Relaxed structures: Hf2ZrTiO8

In Hf2ZrTiO8, every Ti atom was replaced by Si, Ge or Ta. Each began in the structure of Hf2ZrTiO8, and the atoms and the lattice relaxed within its symmetry.

Hf2ZrTiO8 (Amm2), unstable to distortion according to a learned potential, relaxed in PBEsol:
{"group": "Amm2", "cell": {"a": 3.529, "b": 7.04, "c": 10.339}, "sites": [["Hf", "4e", 0.5, 0.247, 0.2499], ["O", "2b", 0.5, 0, 0.1007], ["O", "2b", 0.5, 0, 0.3464], ["O", "2b", 0.5, 0, 0.5847], ["O", "2b", 0.5, 0, 0.8488], ["O", "4d", 0, 0.239, 0.4073], ["O", "4d", 0, 0.2441, 0.6527], ["Ti", "2a", 0, 0, 0.4991], ["Zr", "2a", 0, 0, 0.0005]]}

Hf2ZrSiO8 (Amm2), unstable to distortion according to a learned potential, relaxed in PBEsol:
{"group": "Amm2", "cell": {"a": 3.64, "b": 6.571, "c": 10.712}, "sites": [["Hf", "4e", 0.5, 0.2492, 0.7384], ["O", "2b", 0.5, 0, 0.0895], ["O", "2b", 0.5, 0, 0.3239], ["O", "2b", 0.5, 0, 0.5732], ["O", "2b", 0.5, 0, 0.8498], ["O", "4d", 0, 0.2105, 0.6562], ["O", "4d", 0, 0.2114, 0.4264], ["Si", "2a", 0, 0, 0.5257], ["Zr", "2a", 0, 0, 0.996]]}

Hf2ZrGeO8 (Amm2), unstable to distortion according to a learned potential, relaxed in PBEsol:
{"group": "Amm2", "cell": {"a": 3.578, "b": 6.864, "c": 10.577}, "sites": [["Ge", "2a", 0, 0, 0.5093], ["Hf", "4e", 0.5, 0.247, 0.2471], ["O", "2b", 0.5, 0, 0.0938], ["O", "2b", 0.5, 0, 0.3332], ["O", "2b", 0.5, 0, 0.5803], ["O", "2b", 0.5, 0, 0.8489], ["O", "4d", 0, 0.2278, 0.414], ["O", "4d", 0, 0.2361, 0.656], ["Zr", "2a", 0, 0, 0.0004]]}

Hf2ZrSiO8 (Amm2), held on the lattice of Hf2ZrTiO8, relaxed in PBEsol:
{"group": "Amm2", "cell": {"a": 3.529, "b": 7.04, "c": 10.339}, "sites": [["Hf", "4e", 0.5, 0.2461, 0.2494], ["O", "2b", 0.5, 0, 0.0926], ["O", "2b", 0.5, 0, 0.3257], ["O", "2b", 0.5, 0, 0.569], ["O", "2b", 0.5, 0, 0.8491], ["O", "4d", 0, 0.2069, 0.6559], ["O", "4d", 0, 0.2172, 0.419], ["Si", "2a", 0, 0, 0.5232], ["Zr", "2a", 0, 0, 0.9918]]}
